Monoclinic CuAgLi2H4O4 from first principles

This crystal was built from NaLiH2O2 (P21212; itself made from NaOH by substitution) by replacing Na by Cu, then replacing 50% of the Cu by Ag in an ordered pattern.

Structure relaxed by PBE+D3(BJ) in the program VASP. Also run on that structure: the hybrid HSE06 (VASP). Relaxed separately: the machine-learned potential MACE-MPA-0+D3(BJ).

Computing times, on virtual CPUs of a shared server
Method | k-points | One run
PBE+D3(BJ) (VASP) | 3×6×9 | not given
r2SCAN (Quantum ESPRESSO) | 3×6×9 | 3.7 min on 8 CPUs
HSE06 (VASP) | 2×3×5 | not given
MACE-MPA-0+D3(BJ) | n/a | under 1 s on 1 CPU
One run is the wall time to compute the 12-atom cell from scratch, at fixed geometry with those k-points, plus any analysis of its bands, orbitals and charges, which differs between methods.

The HSE06 k-mesh misses a band edge, which was reached by a step of 0.25 eV along the PBE+D3(BJ) bands.

The crystal is monoclinic (P2). Its primitive cell in POSCAR format:
CuAgLi2H4O4
1.0
8.1521 -0.0907 0
-0.0504 5.1631 0
0 0 3.0116
H Li O Ag Cu
4 2 4 1 1
Direct
0.2251 0.2496 0.5058
0.2585 0.6936 0.4904
0.7749 0.7504 0.5058
0.7415 0.3064 0.4904
0 0 0.0126
0.5 0.5 0.9889
0.1104 0.1912 0.5131
0.3739 0.6466 0.4885
0.8896 0.8088 0.5131
0.6261 0.3534 0.4885
0.5 0 0.4885
0 0.5 0.5145

Property | PBE+D3(BJ) | HSE06 | MACE-MPA-0+D3(BJ)
Band gap (eV) | 1.38 | 2.62 | n/a
Formation energy (eV/atom) | −1.025 | n/a | −1.132
Volume per atom (Å³) | 10.56 | n/a | 10.82
Harmonic-mean electron mass (m_e) | 1.652 | n/a | n/a

In PBE+D3(BJ) the gap is indirect; the valence edge is mainly Cu d. r2SCAN in the program Quantum ESPRESSO disagrees on the harmonic-mean electron mass, giving 2.368 m_e.

At 0 K, PBE+D3(BJ) finds a vibration that is very soft or unstable, though local-orbital vdW-DF-cx in the program SIESTA finds no imaginary vibration at the zone centre.